Relaxed structures: Ba4BiTe2Br

In Ba4BiTe2Br, a fraction x of the Ba atoms was replaced by Ca. Every composition used one cell of 8 atoms with 4 of these sites, and the atoms and the lattice relaxed.

Ba4BiTe2Br (I4/mmm), relaxed in AM05 (VASP):
{"group": "I4/mmm", "cell": {"a": 6.958, "c": 14.005}, "sites": [["Ba", "4c", 0, 0.5, 0], ["Ba", "4e", 0, 0, 0.2435], ["Bi", "2a", 0, 0, 0], ["Br", "2b", 0, 0, 0.5], ["Te", "4d", 0, 0.5, 0.25]]}

Ba4BiTe2Br (I4/mmm), relaxed in r2SCAN+D4+SOC (our DFT code):
{"group": "I4/mmm", "cell": {"a": 7.002, "c": 14.083}, "sites": [["Ba", "4c", 0, 0.5, 0], ["Ba", "4e", 0, 0, 0.2437], ["Bi", "2a", 0, 0, 0], ["Br", "2b", 0, 0, 0.5], ["Te", "4d", 0, 0.5, 0.25]]}

Ba4BiTe2Br (I4/mmm), relaxed in SCAN+rVV10 (VASP):
{"group": "I4/mmm", "cell": {"a": 6.981, "c": 14.032}, "sites": [["Ba", "4c", 0, 0.5, 0], ["Ba", "4e", 0, 0, 0.2443], ["Bi", "2a", 0, 0, 0], ["Br", "2b", 0, 0, 0.5], ["Te", "4d", 0, 0.5, 0.25]]}

Ba4BiTe2Br (I4/mmm), relaxed in B1WC (VASP):
{"group": "I4/mmm", "cell": {"a": 6.92, "c": 13.91}, "sites": [["Ba", "4c", 0, 0.5, 0], ["Ba", "4e", 0, 0, 0.2446], ["Bi", "2a", 0, 0, 0], ["Br", "2b", 0, 0, 0.5], ["Te", "4d", 0, 0.5, 0.25]]}

Ba3CaBiTe2Br (Immm), relaxed in PBEsol (our DFT code):
{"group": "Immm", "cell": {"a": 6.735, "b": 6.889, "c": 13.485}, "sites": [["Ba", "2d", 0, 0.5, 0], ["Ba", "4i", 0, 0, 0.249], ["Bi", "2a", 0, 0, 0], ["Br", "2c", 0, 0, 0.5], ["Ca", "2b", 0, 0.5, 0.5], ["Te", "4j", 0, 0.5, 0.2627]]}

Ba3CaBiTe2Br (Immm), relaxed in r2SCAN (our DFT code):
{"group": "Immm", "cell": {"a": 6.845, "b": 7.001, "c": 13.718}, "sites": [["Ba", "2d", 0, 0.5, 0], ["Ba", "4i", 0, 0, 0.2472], ["Bi", "2a", 0, 0, 0], ["Br", "2c", 0, 0, 0.5], ["Ca", "2b", 0, 0.5, 0.5], ["Te", "4j", 0, 0.5, 0.2635]]}

Ba2Ca2BiTe2Br (I4/mmm), relaxed in PBEsol (our DFT code):
{"group": "I4/mmm", "cell": {"a": 6.599, "c": 13.626}, "sites": [["Ba", "4c", 0, 0.5, 0], ["Bi", "2a", 0, 0, 0], ["Br", "2b", 0, 0, 0.5], ["Ca", "4e", 0, 0, 0.2305], ["Te", "4d", 0, 0.5, 0.25]]}

Ba2Ca2BiTe2Br (I4/mmm), relaxed in r2SCAN (our DFT code):
{"group": "I4/mmm", "cell": {"a": 6.697, "c": 13.903}, "sites": [["Ba", "4c", 0, 0.5, 0], ["Bi", "2a", 0, 0, 0], ["Br", "2b", 0, 0, 0.5], ["Ca", "4e", 0, 0, 0.2268], ["Te", "4d", 0, 0.5, 0.25]]}

Ba2Ca2BiTe2Br (I4/mmm), relaxed in AM05 (VASP):
{"group": "I4/mmm", "cell": {"a": 6.637, "c": 13.744}, "sites": [["Ba", "4c", 0, 0.5, 0], ["Bi", "2a", 0, 0, 0], ["Br", "2b", 0, 0, 0.5], ["Ca", "4e", 0, 0, 0.2284], ["Te", "4d", 0, 0.5, 0.25]]}

Ba2Ca2BiTe2Br (I4/mmm), relaxed in r2SCAN+D4+SOC (our DFT code):
{"group": "I4/mmm", "cell": {"a": 6.666, "c": 13.82}, "sites": [["Ba", "4c", 0, 0.5, 0], ["Bi", "2a", 0, 0, 0], ["Br", "2b", 0, 0, 0.5], ["Ca", "4e", 0, 0, 0.2279], ["Te", "4d", 0, 0.5, 0.25]]}

Ba2Ca2BiTe2Br (I4/mmm), relaxed in SCAN+rVV10 (VASP):
{"group": "I4/mmm", "cell": {"a": 6.646, "c": 13.798}, "sites": [["Ba", "4c", 0, 0.5, 0], ["Bi", "2a", 0, 0, 0], ["Br", "2b", 0, 0, 0.5], ["Ca", "4e", 0, 0, 0.229], ["Te", "4d", 0, 0.5, 0.25]]}

Ba2Ca2BiTe2Br (I4/mmm), relaxed in B1WC (VASP):
{"group": "I4/mmm", "cell": {"a": 6.609, "c": 13.67}, "sites": [["Ba", "4c", 0, 0.5, 0], ["Bi", "2a", 0, 0, 0], ["Br", "2b", 0, 0, 0.5], ["Ca", "4e", 0, 0, 0.2293], ["Te", "4d", 0, 0.5, 0.25]]}

BaCa3BiTe2Br (Immm), relaxed in PBEsol (our DFT code):
{"group": "Immm", "cell": {"a": 6.345, "b": 6.569, "c": 13.069}, "sites": [["Ba", "2d", 0, 0.5, 0], ["Bi", "2a", 0, 0, 0], ["Br", "2c", 0, 0, 0.5], ["Ca", "2b", 0, 0.5, 0.5], ["Ca", "4i", 0, 0, 0.2378], ["Te", "4j", 0, 0.5, 0.2605]]}

BaCa3BiTe2Br (Immm), relaxed in r2SCAN (our DFT code):
{"group": "Immm", "cell": {"a": 6.429, "b": 6.662, "c": 13.315}, "sites": [["Ba", "2d", 0, 0.5, 0], ["Bi", "2a", 0, 0, 0], ["Br", "2c", 0, 0, 0.5], ["Ca", "2b", 0, 0.5, 0.5], ["Ca", "4i", 0, 0, 0.2345], ["Te", "4j", 0, 0.5, 0.2608]]}

Ca4BiTe2Br (I4/mmm), relaxed in r2SCAN+D4+SOC (our DFT code):
{"group": "I4/mmm", "cell": {"a": 6.31, "c": 12.779}, "sites": [["Bi", "2a", 0, 0, 0], ["Br", "2b", 0, 0, 0.5], ["Ca", "4c", 0, 0.5, 0], ["Ca", "4e", 0, 0, 0.2415], ["Te", "4d", 0, 0.5, 0.25]]}

Ca4BiTe2Br (I4/mmm), relaxed in SCAN+rVV10 (VASP):
{"group": "I4/mmm", "cell": {"a": 6.317, "c": 12.755}, "sites": [["Bi", "2a", 0, 0, 0], ["Br", "2b", 0, 0, 0.5], ["Ca", "4c", 0, 0.5, 0], ["Ca", "4e", 0, 0, 0.243], ["Te", "4d", 0, 0.5, 0.25]]}
